Cubic GdTiO3 from first principles

GdTiO3 was modelled from LaTiO3 (Pm-3m) by replacing La by Gd.

Structure relaxed by PBEsol in the program VASP. Relaxed separately: the machine-learned potential MACE-MPA-0.

Computing times, on virtual CPUs of a shared server
Method | k-points | One run
PBEsol (VASP) | 10×10×10 | 1.7 min on 2 CPUs
MACE-MPA-0 | n/a | under 1 s on 1 CPU
One run is the wall time to compute the 5-atom cell from scratch, at fixed geometry with those k-points, plus any analysis of its bands, orbitals and charges, which differs between methods.

A machine-learned potential finds that this structure, once disturbed, distorts and gains at least 171 meV per atom. The density of states is a broadened average over interpolated bands, and can be 20% or more from the value at the Fermi level itself. The orbitals' densities at the program's own Fermi level add up to more than the PBEsol density of states. Two such values in three are over 10% too low, and some by half. PBEsol often misses the gap of magnetic compounds like this one. PBEsol: Without U the 4f levels lie too near the Fermi level. Bulk GdTiO3 was computed with parallel spins. At its relaxed geometry under PBEsol, the lower of two antiparallel starts ends within 15 meV per magnetic atom, so the true order is left open.

Property | Method and value
Formation energy (eV/atom) | PBEsol gives −3.210, MACE-MPA-0 gives −3.196
Spin moment per atom (μB) | PBEsol gives 1.31
Volume per atom (Å³) | PBEsol gives 11.53, MACE-MPA-0 gives 12.02
Bulk modulus (GPa) | MACE-MPA-0 gives 210
Density of states at E_F (states/eV per atom) | PBEsol gives 0.90

It has no band gap in PBEsol, and the states at the Fermi level are mainly Gd f.

A sample of this composition has been made, with a cell that fits Pnma (quoted by Grisolia et al., 2014).

At 0 K, MACE-MPA-0 finds it unstable, with imaginary vibration at the zone centre (down to 96i cm⁻¹).

The crystal is cubic (Pm-3m). Its primitive cell in fractional coordinates:
a, b, c = 3.863, 3.863, 3.863 Å; α, β, γ = 90°, 90°, 90°
O 0 0.5 0.5
O 0.5 0 0.5
O 0.5 0.5 0
Ti 0.5 0.5 0.5
Gd 0 0 0